Relaxed structures: Ru3Sn7

In Ru3Sn7, one Ru atom in 12 was replaced by Pd, Cd or Os. All runs used one cell of 40 atoms, in which the atoms and the lattice relaxed.

Ru3Sn7 (Im-3m), relaxed in r2SCAN+rVV10:
{"group": "Im-3m", "cell": {"a": 9.368}, "sites": [["Ru", "12e", 0, 0, 0.3454], ["Sn", "12d", 0, 0.25, 0.5], ["Sn", "16f", 0.1605, 0.1605, 0.1605]]}

Pd substituting for Ru in Ru3Sn7 (Im-3m), 1 in 12, relaxed in r2SCAN:
{"group": "P4mm", "cell": {"a": 9.398, "c": 9.434}, "sites": [["Pd", "1a", 0, 0, 0.6595], ["Ru", "1a", 0, 0, 0.3544], ["Ru", "1b", 0.5, 0.5, 0.1545], ["Ru", "1b", 0.5, 0.5, 0.8411], ["Ru", "4e", 0, 0.3447, 0.0012], ["Ru", "4f", 0.1556, 0.5, 0.4999], ["Sn", "2c", 0, 0.5, 0.2485], ["Sn", "2c", 0, 0.5, 0.7511], ["Sn", "4d", 0.1613, 0.1613, 0.1647], ["Sn", "4d", 0.1647, 0.1647, 0.8445], ["Sn", "4d", 0.3383, 0.3383, 0.6586], ["Sn", "4d", 0.3391, 0.3391, 0.3377], ["Sn", "4e", 0, 0.2557, 0.4913], ["Sn", "4f", 0.252, 0.5, 0]]}

Pd substituting for Ru in Ru3Sn7 (Im-3m), 1 in 12, relaxed in PBEsol:
{"group": "P4mm", "cell": {"a": 9.342, "c": 9.376}, "sites": [["Pd", "1a", 0, 0, 0.6583], ["Ru", "1a", 0, 0, 0.3537], ["Ru", "1b", 0.5, 0.5, 0.1542], ["Ru", "1b", 0.5, 0.5, 0.8419], ["Ru", "4e", 0, 0.3451, 0.0011], ["Ru", "4f", 0.1552, 0.5, 0.4999], ["Sn", "2c", 0, 0.5, 0.2488], ["Sn", "2c", 0, 0.5, 0.751], ["Sn", "4d", 0.1615, 0.1615, 0.1646], ["Sn", "4d", 0.1648, 0.1648, 0.8437], ["Sn", "4d", 0.3382, 0.3382, 0.659], ["Sn", "4d", 0.3389, 0.3389, 0.3375], ["Sn", "4e", 0, 0.2548, 0.4922], ["Sn", "4f", 0.2517, 0.5, 0.0001]]}

Pd substituting for Ru in Ru3Sn7 (Im-3m), 1 in 12, relaxed in r2SCAN+rVV10:
{"group": "P4mm", "cell": {"a": 9.361, "c": 9.397}, "sites": [["Pd", "1a", 0, 0, 0.6593], ["Ru", "1a", 0, 0, 0.3541], ["Ru", "1b", 0.5, 0.5, 0.1544], ["Ru", "1b", 0.5, 0.5, 0.8412], ["Ru", "4e", 0, 0.3447, 0.0012], ["Ru", "4f", 0.1555, 0.5, 0.4999], ["Sn", "2c", 0, 0.5, 0.2486], ["Sn", "2c", 0, 0.5, 0.7511], ["Sn", "4d", 0.1614, 0.1614, 0.1647], ["Sn", "4d", 0.1648, 0.1648, 0.8441], ["Sn", "4d", 0.3382, 0.3382, 0.6587], ["Sn", "4d", 0.339, 0.339, 0.3376], ["Sn", "4e", 0, 0.2553, 0.4918], ["Sn", "4f", 0.2519, 0.5, 0.9999]]}

Cd substituting for Ru in Ru3Sn7 (Im-3m), 1 in 12, relaxed in r2SCAN:
{"group": "P4mm", "cell": {"a": 9.445, "c": 9.477}, "sites": [["Cd", "1a", 0, 0, 0.6612], ["Ru", "1a", 0, 0, 0.3637], ["Ru", "1b", 0.5, 0.5, 0.1515], ["Ru", "1b", 0.5, 0.5, 0.839], ["Ru", "4e", 0, 0.3453, 0.0034], ["Ru", "4f", 0.1578, 0.5, 0.4989], ["Sn", "2c", 0, 0.5, 0.2477], ["Sn", "2c", 0, 0.5, 0.7493], ["Sn", "4d", 0.1619, 0.1619, 0.1692], ["Sn", "4d", 0.174, 0.174, 0.8546], ["Sn", "4d", 0.3385, 0.3385, 0.6565], ["Sn", "4d", 0.3396, 0.3396, 0.3357], ["Sn", "4e", 0, 0.2654, 0.4796], ["Sn", "4f", 0.251, 0.5, 0.9996]]}

Cd substituting for Ru in Ru3Sn7 (Im-3m), 1 in 12, relaxed in PBEsol:
{"group": "P4mm", "cell": {"a": 9.385, "c": 9.42}, "sites": [["Cd", "1a", 0, 0, 0.6609], ["Ru", "1a", 0, 0, 0.3623], ["Ru", "1b", 0.5, 0.5, 0.1511], ["Ru", "1b", 0.5, 0.5, 0.8396], ["Ru", "4e", 0, 0.3456, 0.0032], ["Ru", "4f", 0.1572, 0.5, 0.4989], ["Sn", "2c", 0, 0.5, 0.2481], ["Sn", "2c", 0, 0.5, 0.7494], ["Sn", "4d", 0.1621, 0.1621, 0.1691], ["Sn", "4d", 0.1738, 0.1738, 0.8535], ["Sn", "4d", 0.3383, 0.3383, 0.6567], ["Sn", "4d", 0.3394, 0.3394, 0.3354], ["Sn", "4e", 0, 0.2636, 0.4811], ["Sn", "4f", 0.2509, 0.5, 0.9998]]}

Cd substituting for Ru in Ru3Sn7 (Im-3m), 1 in 12, relaxed in r2SCAN+rVV10:
{"group": "P4mm", "cell": {"a": 9.408, "c": 9.437}, "sites": [["Cd", "1a", 0, 0, 0.6613], ["Ru", "1a", 0, 0, 0.3635], ["Ru", "1b", 0.5, 0.5, 0.1514], ["Ru", "1b", 0.5, 0.5, 0.8391], ["Ru", "4e", 0, 0.3452, 0.0033], ["Ru", "4f", 0.1576, 0.5, 0.499], ["Sn", "2c", 0, 0.5, 0.2479], ["Sn", "2c", 0, 0.5, 0.7494], ["Sn", "4d", 0.162, 0.162, 0.1691], ["Sn", "4d", 0.1739, 0.1739, 0.854], ["Sn", "4d", 0.3384, 0.3384, 0.6566], ["Sn", "4d", 0.3395, 0.3395, 0.3356], ["Sn", "4e", 0, 0.2649, 0.4804], ["Sn", "4f", 0.2508, 0.5, 0.9996]]}

Os substituting for Ru in Ru3Sn7 (Im-3m), 1 in 12, relaxed in r2SCAN:
{"group": "P4mm", "cell": {"a": 9.408, "c": 9.407}, "sites": [["Os", "1a", 0, 0, 0.6542], ["Ru", "1a", 0, 0, 0.3452], ["Ru", "1b", 0.5, 0.5, 0.1545], ["Ru", "1b", 0.5, 0.5, 0.8455], ["Ru", "4e", 0, 0.3455, 0.9998], ["Ru", "4f", 0.1547, 0.5, 0.5], ["Sn", "2c", 0, 0.5, 0.2499], ["Sn", "2c", 0, 0.5, 0.7498], ["Sn", "4d", 0.1603, 0.1603, 0.1603], ["Sn", "4d", 0.1608, 0.1608, 0.8399], ["Sn", "4d", 0.3397, 0.3397, 0.3397], ["Sn", "4d", 0.3398, 0.3398, 0.6605], ["Sn", "4e", 0, 0.2506, 0.5], ["Sn", "4f", 0.25, 0.5, 0]]}

Os substituting for Ru in Ru3Sn7 (Im-3m), 1 in 12, relaxed in PBEsol:
{"group": "P4mm", "cell": {"a": 9.353, "c": 9.352}, "sites": [["Os", "1a", 0, 0, 0.6539], ["Ru", "1a", 0, 0, 0.3457], ["Ru", "1b", 0.5, 0.5, 0.154], ["Ru", "1b", 0.5, 0.5, 0.8458], ["Ru", "4e", 0, 0.3459, 0.9999], ["Ru", "4f", 0.1544, 0.5, 0.4999], ["Sn", "2c", 0, 0.5, 0.2499], ["Sn", "2c", 0, 0.5, 0.7498], ["Sn", "4d", 0.1605, 0.1605, 0.1606], ["Sn", "4d", 0.1611, 0.1611, 0.8398], ["Sn", "4d", 0.3394, 0.3394, 0.3393], ["Sn", "4d", 0.3395, 0.3395, 0.6608], ["Sn", "4e", 0, 0.2508, 0.4999], ["Sn", "4f", 0.25, 0.5, 0]]}

Os substituting for Ru in Ru3Sn7 (Im-3m), 1 in 12, relaxed in r2SCAN+rVV10:
{"group": "P4mm", "cell": {"a": 9.371, "c": 9.37}, "sites": [["Os", "1a", 0, 0, 0.6545], ["Ru", "1a", 0, 0, 0.3451], ["Ru", "1b", 0.5, 0.5, 0.1545], ["Ru", "1b", 0.5, 0.5, 0.8454], ["Ru", "4e", 0, 0.3453, 0.9999], ["Ru", "4f", 0.1548, 0.5, 0.5], ["Sn", "2c", 0, 0.5, 0.2499], ["Sn", "2c", 0, 0.5, 0.7498], ["Sn", "4d", 0.1604, 0.1604, 0.1605], ["Sn", "4d", 0.161, 0.161, 0.8399], ["Sn", "4d", 0.3395, 0.3395, 0.3395], ["Sn", "4d", 0.3396, 0.3396, 0.6606], ["Sn", "4e", 0, 0.2507, 0.4999], ["Sn", "4f", 0.2501, 0.5, 0]]}
